Computed properties of LaYAu4 (P4/mmm)

The starting structure is a calculated one from the Alexandria database (agm005784638).

Method
Structure relaxed by r2SCAN in our DFT code. Also run on that structure: the hybrid HSE06 (our DFT code). Relaxed separately: PBEsol (our DFT code) and the machine-learned potential MACE-MPA-0.

Computing times, on virtual CPUs of a shared AMD EPYC server
Method | k-points | One run
r2SCAN (our DFT code) | 11×11×5 | 49 s on 1 CPU
r2SCAN (VASP) | 11×11×5 | not given
PBEsol (our DFT code) | 11×11×5 | 30 s on 1 CPU
mTASK (VASP) | 11×11×5 | not given
r2SCAN+rVV10 (our DFT code) | 11×11×5 | 31 s on 1 CPU
HSE06 (our DFT code) | 10×10×5 | 48 s on 8 CPUs
MACE-MPA-0 | n/a | under 1 s on 1 CPU
One run is the wall time to compute the 6-atom cell from scratch, at fixed geometry with those k-points, plus any analysis of its bands, orbitals and charges, which differs between methods.

HSE06 tends to make a metal's bands too wide and its moments too large, so a GGA is often nearer to measurement. The density of states is a broadened average over interpolated bands, and can be 20% or more from the value at the Fermi level itself.

Structure
data_LaYAu4
_symmetry_space_group_name_H-M 'P4/mmm'
_symmetry_Int_Tables_number 123
_cell_length_a 3.807
_cell_length_b 3.807
_cell_length_c 9.262
_cell_angle_alpha 90
_cell_angle_beta 90
_cell_angle_gamma 90
loop_
_atom_site_label
_atom_site_fract_x
_atom_site_fract_y
_atom_site_fract_z
Y1 0.5 0.5 0.5
La1 0 0 0
Au1 0 0 0.3419
Au2 0.5 0.5 0.1776

Properties
Property | r2SCAN | HSE06 | PBEsol | MACE-MPA-0
Formation energy (eV/atom) | −0.866 | n/a | −0.785 | −0.811
Volume per atom (Å³) | 22.37 | n/a | 21.50 | 22.97
Bulk modulus (GPa) | n/a | n/a | 101 | 79
Density of states at E_F (states/eV per atom) | 0.45 | 0.37 | 0.46 | n/a
Shear modulus (GPa) | n/a | n/a | 30 | 24
Debye temperature from elasticity (K) | n/a | n/a | 183 | 164
Highest phonon at Γ (cm⁻¹) | n/a | n/a | 176 | 146

It has no band gap in r2SCAN. It has none in HSE06 either.

Stability
At 0 K, PBEsol finds no imaginary vibration at the zone centre.